Relaxed structures: TaMoSe4

One point defect at a time was put into TaMoSe4: Se vacancy (next to 3 Ta); Ta interstitial. The perfect cell has 24 atoms. Its lattice was held, and the atoms relaxed.

TaMoSe4 (P-6m2), relaxed in r2SCAN+D3(BJ) (VASP):
{"group": "P-6m2", "cell": {"a": 3.379, "c": 12.937}, "sites": [["Mo", "1c", "1/3", "2/3", 0], ["Se", "2h", "1/3", "2/3", 0.3698], ["Se", "2i", "2/3", "1/3", 0.126], ["Ta", "1f", "2/3", "1/3", 0.5]]}

A neutral Se vacancy (next to 3 Ta) in TaMoSe4 (P-6m2), 24-atom cell, relaxed in r2SCAN+D3(BJ) (VASP):
{"group": "P3m1", "cell": {"a": 6.758, "c": 12.937}, "sites": [["Mo", "1a", 0, 0, 0.0006], ["Mo", "3d", 0.5001, 0.0002, 0.9998], ["Se", "1a", 0, 0, 0.3582], ["Se", "1c", "2/3", "1/3", 0.1259], ["Se", "1c", "2/3", "1/3", 0.8735], ["Se", "3d", 0.0037, 0.5018, 0.6281], ["Se", "3d", 0.0064, 0.5032, 0.3744], ["Se", "3d", 0.1663, 0.3325, 0.8739], ["Se", "3d", 0.1671, 0.3341, 0.1259], ["Ta", "1c", "2/3", "1/3", 0.4993], ["Ta", "3d", 0.1534, 0.3069, 0.5004]]}

A neutral Ta interstitial in TaMoSe4 (P-6m2), 24-atom cell, relaxed in r2SCAN+D3(BJ) (VASP):
{"group": "P3m1", "cell": {"a": 6.758, "c": 12.937}, "sites": [["Mo", "1a", 0, 0, 0.0014], ["Mo", "3d", 0.5005, 0.001, 0.9978], ["Se", "1a", 0, 0, 0.3623], ["Se", "1a", 0, 0, 0.6239], ["Se", "1c", "2/3", "1/3", 0.123], ["Se", "1c", "2/3", "1/3", 0.8703], ["Se", "3d", 0.008, 0.504, 0.6301], ["Se", "3d", 0.1643, 0.3286, 0.8733], ["Se", "3d", 0.1739, 0.3479, 0.1279], ["Se", "3d", 0.517, 0.0339, 0.3668], ["Ta", "1b", "1/3", "2/3", 0.2893], ["Ta", "1c", "2/3", "1/3", 0.5096], ["Ta", "3d", 0.1656, 0.3313, 0.4934]]}

A neutral Ta interstitial in TaMoSe4 (P-6m2), 24-atom cell, relaxed in PBE+D3(BJ) (VASP):
{"group": "P3m1", "cell": {"a": 6.707, "c": 12.656}, "sites": [["Mo", "1a", 0, 0, 0.9984], ["Mo", "3d", 0.5008, 0.0015, 0.9951], ["Se", "1a", 0, 0, 0.3596], ["Se", "1a", 0, 0, 0.6305], ["Se", "1c", "2/3", "1/3", 0.1251], ["Se", "1c", "2/3", "1/3", 0.8634], ["Se", "3d", 0.0098, 0.5049, 0.6376], ["Se", "3d", 0.1644, 0.3289, 0.8662], ["Se", "3d", 0.1727, 0.3454, 0.1286], ["Se", "3d", 0.5192, 0.0383, 0.3662], ["Ta", "1b", "1/3", "2/3", 0.2887], ["Ta", "1c", "2/3", "1/3", 0.5141], ["Ta", "3d", 0.1659, 0.3318, 0.4956]]}
